Sn5SSe2Te2 (R3m)

Sn5SSe2Te2 was built from Ge5SSe2Te2 (R3m; itself made from GeSe by substitution) by replacing Ge by Sn.

The geometry is from PBEsol (420 eV cutoff) under symmetry constraints. Values from the machine-learned potential PET-OMAD-S and r2SCAN follow a separate relaxation.

Computing times, on virtual CPUs of a shared AMD EPYC server
Method | k-points | One run
PBEsol | 8×8×8 | 2.8 min on 1 CPU
r2SCAN | 8×8×8 | 2.6 min on 2 CPUs
PET-OMAD-S | n/a | under 1 s on 1 CPU
One run is the wall time to compute the 10-atom cell from scratch, at fixed geometry with those k-points, plus any analysis of its bands, orbitals and charges, which differs between methods.

Spin-orbit coupling is left out of the properties listed below, though the crystal holds Te. The formation energy's elemental references include the S8 molecule.

Trigonal, R3m (No. 160, hexagonal axes), with a = 4.278 Å, c = 52.087 Å
S 3a (0, 0, 0.2966)
Sn 3a (0, 0, 0.9925), 3a (0, 0, 0.6007), 3a (0, 0, 0.2030), 3a (0, 0, 0.8054), 3a (0, 0, 0.3989)
Se 3a (0, 0, 0.9016), 3a (0, 0, 0.5038)
Te 3a (0, 0, 0.1020), 3a (0, 0, 0.6955)

Band gap (eV): PBEsol gives 0.00, r2SCAN gives 0.27
Formation energy (eV/atom): PBEsol gives −0.380, PET-OMAD-S gives −0.379, r2SCAN gives −0.341
Volume per atom (Å³): PBEsol gives 27.52, PET-OMAD-S gives 27.48, r2SCAN gives 29.14
Bulk modulus (GPa): PBEsol gives 53, PET-OMAD-S gives 48
Shear modulus (GPa): PBEsol gives 31, PET-OMAD-S gives 22
Debye temperature from elasticity (K): PBEsol gives 242, PET-OMAD-S gives 205
Highest TO phonon at Γ (cm⁻¹): PBEsol gives 193, PET-OMAD-S gives 188, r2SCAN gives 197

It has no band gap in PBEsol.

The polar vibrations of monochalcogenides of Ge, Sn or Pb are sensitive to the pseudopotential, the basis and, with a narrow gap or none, the k-mesh. Under one functional, two programs can differ on them by tens of cm⁻¹, and even on whether the cell is stable, so a difference between methods needn't come from the functional. At 0 K, PBEsol finds no imaginary vibration at the zone centre.